Relaxed structures: FeCoPtNi

The amount of Cu in FeCoPtNi was varied, by putting it in place of one Co atom in cells of 32 and 16 atoms. In each cell the atoms and the lattice relaxed.

FeCoPtNi (Pmmm), spin-polarized, relaxed in LAK (VASP):
{"group": "Pmmm", "cell": {"a": 3.679, "b": 3.735, "c": 3.77}, "sites": [["Co", "1f", 0.5, 0.5, 0], ["Fe", "1a", 0, 0, 0], ["Ni", "1d", 0.5, 0, 0.5], ["Pt", "1g", 0, 0.5, 0.5]]}

Cu substituting for Co in FeCoPtNi (Pmmm), 25% Cu, spin-polarized, relaxed in LAK (VASP):
{"group": "Immm", "cell": {"a": 7.458, "b": 7.468, "c": 7.469}, "sites": [["Co", "2a", 0, 0, 0], ["Co", "2c", 0, 0, 0.5], ["Co", "2d", 0, 0.5, 0], ["Cu", "2b", 0, 0.5, 0.5], ["Fe", "8m", 0.244, 0, 0.2548], ["Ni", "8l", 0, 0.2517, 0.2503], ["Pt", "8n", 0.2498, 0.2534, 0.5]]}
